Relaxed structures: TiMnPd6

In TiMnPd6, every Pd atom was replaced by Co, Ag or Au. Each began in the structure of TiMnPd6, and the atoms and the lattice relaxed within its symmetry.

TiMnPd6 (P4/mmm), spin-polarized, relaxed in r2SCAN (VASP):
{"group": "P4/mmm", "cell": {"a": 3.9, "c": 7.823}, "sites": [["Mn", "1b", 0, 0, 0.5], ["Pd", "1c", 0.5, 0.5, 0], ["Pd", "1d", 0.5, 0.5, 0.5], ["Pd", "4i", 0, 0.5, 0.2454], ["Ti", "1a", 0, 0, 0]]}

TiMnPd6 (P4/mmm), spin-polarized, relaxed in BEEF-vdW (VASP):
{"group": "P4/mmm", "cell": {"a": 3.956, "c": 7.929}, "sites": [["Mn", "1b", 0, 0, 0.5], ["Pd", "1c", 0.5, 0.5, 0], ["Pd", "1d", 0.5, 0.5, 0.5], ["Pd", "4i", 0, 0.5, 0.2447], ["Ti", "1a", 0, 0, 0]]}

TiMnCo6 (P4/mmm), spin-polarized, relaxed in BEEF-vdW (VASP) (doubtful):
{"group": "P4/mmm", "cell": {"a": 3.578, "c": 7.261}, "sites": [["Co", "1c", 0.5, 0.5, 0], ["Co", "1d", 0.5, 0.5, 0.5], ["Co", "4i", 0, 0.5, 0.2543], ["Mn", "1b", 0, 0, 0.5], ["Ti", "1a", 0, 0, 0]]}

TiMnAg6 (P4/mmm), spin-polarized, relaxed in PBEsol (VASP):
{"group": "P4/mmm", "cell": {"a": 4.033, "c": 8.168}, "sites": [["Ag", "1c", 0.5, 0.5, 0], ["Ag", "1d", 0.5, 0.5, 0.5], ["Ag", "4i", 0, 0.5, 0.2522], ["Mn", "1b", 0, 0, 0.5], ["Ti", "1a", 0, 0, 0]]}

TiMnAg6 (P4/mmm), spin-polarized, relaxed in BEEF-vdW (VASP):
{"group": "P4/mmm", "cell": {"a": 4.184, "c": 8.419}, "sites": [["Ag", "1c", 0.5, 0.5, 0], ["Ag", "1d", 0.5, 0.5, 0.5], ["Ag", "4i", 0, 0.5, 0.2523], ["Mn", "1b", 0, 0, 0.5], ["Ti", "1a", 0, 0, 0]]}

TiMnAu6 (P4/mmm), spin-polarized, relaxed in PBEsol (VASP):
{"group": "P4/mmm", "cell": {"a": 4.025, "c": 8.239}, "sites": [["Au", "1c", 0.5, 0.5, 0], ["Au", "1d", 0.5, 0.5, 0.5], ["Au", "4i", 0, 0.5, 0.2492], ["Mn", "1b", 0, 0, 0.5], ["Ti", "1a", 0, 0, 0]]}

TiMnAu6 (P4/mmm), spin-polarized, relaxed in BEEF-vdW (VASP):
{"group": "P4/mmm", "cell": {"a": 4.162, "c": 8.418}, "sites": [["Au", "1c", 0.5, 0.5, 0], ["Au", "1d", 0.5, 0.5, 0.5], ["Au", "4i", 0, 0.5, 0.2491], ["Mn", "1b", 0, 0, 0.5], ["Ti", "1a", 0, 0, 0]]}

TiMnAg6 (P4/mmm), held on the lattice of TiMnPd6, spin-polarized, relaxed in r2SCAN (VASP):
{"group": "P4/mmm", "cell": {"a": 3.9, "c": 7.823}, "sites": [["Ag", "1c", 0.5, 0.5, 0], ["Ag", "1d", 0.5, 0.5, 0.5], ["Ag", "4i", 0, 0.5, 0.2524], ["Mn", "1b", 0, 0, 0.5], ["Ti", "1a", 0, 0, 0]]}

TiMnAg6 (P4/mmm), held on the lattice of TiMnPd6, spin-polarized, relaxed in PBEsol (VASP):
{"group": "P4/mmm", "cell": {"a": 3.859, "c": 7.726}, "sites": [["Ag", "1c", 0.5, 0.5, 0], ["Ag", "1d", 0.5, 0.5, 0.5], ["Ag", "4i", 0, 0.5, 0.2525], ["Mn", "1b", 0, 0, 0.5], ["Ti", "1a", 0, 0, 0]]}

TiMnAg6 (P4/mmm), held on the lattice of TiMnPd6, spin-polarized, relaxed in BEEF-vdW (VASP):
{"group": "P4/mmm", "cell": {"a": 3.956, "c": 7.931}, "sites": [["Ag", "1c", 0.5, 0.5, 0], ["Ag", "1d", 0.5, 0.5, 0.5], ["Ag", "4i", 0, 0.5, 0.2525], ["Mn", "1b", 0, 0, 0.5], ["Ti", "1a", 0, 0, 0]]}
